Relaxed structures: VSSe

A second layer was laid on a sheet of VSSe, in different stackings. The atoms and the in-plane lattice relaxed, and the threefold axis kept the layers from sliding.

A sheet of VSSe, two layers, parallel, Se over Se, spin-polarized, relaxed in PBE+D3(BJ) (GPAW):
6
Lattice="3.2261 0 0 -1.613 2.7939 0 0 0 22.133" pbc="T T F"
Se 0 1.863 6.625
V 1.613 0.931 8.276
S 0 0 9.678
Se 0 1.863 12.451
V 1.613 0.931 14.086
S 0 0 15.508
